Computed properties of ScGa2Al2N5 (R3m)

This crystal was derived from ScIn2Al2N5 (R3m; itself made from InN by substitution) by replacing In by Ga.

Structure relaxed by PBEsol in the program VASP. Relaxed separately: the machine-learned potential SevenNet-l3i5.

Computing times, on virtual CPUs of a shared server
Method | k-points | One run
PBEsol (VASP) | 8×8×8 | 3.3 min on 1 CPU
MS2 (VASP) | 8×8×8 | 3.8 min on 4 CPUs
SevenNet-l3i5 | n/a | under 1 s on 1 CPU
One run is the wall time to compute the 10-atom cell from scratch, at fixed geometry with those k-points, plus any analysis of its bands, orbitals and charges, which differs between methods.

Property | PBEsol | SevenNet-l3i5
Band gap (eV) | 2.57 | n/a
Formation energy (eV/atom) | −1.136 | −1.058
Volume per atom (Å³) | 11.56 | 11.91
Bulk modulus (GPa) | n/a | 173
Harmonic-mean electron mass (m_e) | 0.238 | n/a
Harmonic-mean hole mass (m_e) | 0.70 | n/a

In PBEsol the gap is nearly direct; the valence edge is mainly N p; the conduction edge is mainly N s and Ga s.

At 0 K, SevenNet-l3i5 finds no imaginary vibration in a supercell of 40 atoms.

The crystal is trigonal (R3m). Its primitive cell in POSCAR format:
ScGa2Al2N5
1.0
1.5943 2.7615 0
-1.5943 2.7615 0
0 -1.841 13.1325
N Al Sc Ga
5 2 1 2
Direct
0.1463 0.1463 0.439
0.5543 0.5543 0.6628
0.9536 0.9536 0.8607
0.35 0.35 0.0499
0.7463 0.7463 0.239
0.0016 0.0016 0.0047
0.3982 0.3982 0.1947
0.2001 0.2001 0.6003
0.7962 0.7962 0.3885
0.6035 0.6035 0.8106

Sc has 4 N at 2.02 to 2.12 Å; Al has 4 N at 1.89 to 1.93 Å; Ga has 4 N at 1.94 to 1.96 Å.